Computed properties of MoTaN2 (Pnnm)

This crystal was built from MoRuN2 (Cmc21; itself made from MoN by substitution) by rearranging the Mo and Ru atoms into a pattern of space group Pnnm, then replacing Ru by Ta.

GPAW relaxed the cell in PBE, with GPAW's PBE PAW data sets, plane waves to 850 eV, Gaussian smearing of 0.1 eV. A copy was also relaxed with the machine-learned potential PET-MAD-S 1.6.

Computing times, on virtual CPUs of a shared server
Method | k-points | One run
PBE (GPAW) | 7×6×12 | 4 min on 8 CPUs
r2SCAN (VASP) | 7×6×12 | not given
PET-MAD-S 1.6 | n/a | under 1 s on 1 CPU
One run is the wall time to compute the 8-atom cell from scratch, at fixed geometry with those k-points, plus any analysis of its bands, orbitals and charges, which differs between methods.

The density of states is a broadened average over interpolated bands, and can be 20% or more from the value at the Fermi level itself.

data_MoTaN2
_symmetry_space_group_name_H-M 'Pnnm'
_symmetry_Int_Tables_number 58
_cell_length_a 4.961
_cell_length_b 5.775
_cell_length_c 2.924
_cell_angle_alpha 90
_cell_angle_beta 90
_cell_angle_gamma 90
loop_
_atom_site_label
_atom_site_fract_x
_atom_site_fract_y
_atom_site_fract_z
N1 0.6607 0.2495 0
Mo1 0 0 0
Ta1 0 0.5 0

At 0 K, PET-MAD-S 1.6 finds it unstable, with imaginary vibration at the zone centre (down to 186i cm⁻¹).

Property | Method and value
Formation energy (eV/atom) | PBE gives −0.696, PET-MAD-S 1.6 gives −0.838
Volume per atom (Å³) | PBE gives 10.47, PET-MAD-S 1.6 gives 10.42
Bulk modulus (GPa) | PET-MAD-S 1.6 gives 278
Density of states at E_F (states/eV per atom) | PBE gives 0.46

It has no band gap in PBE, and the states at the Fermi level are mainly Mo d and Ta d. Local-orbital PBE in the program CP2K has no result, as it failed a test of convergence.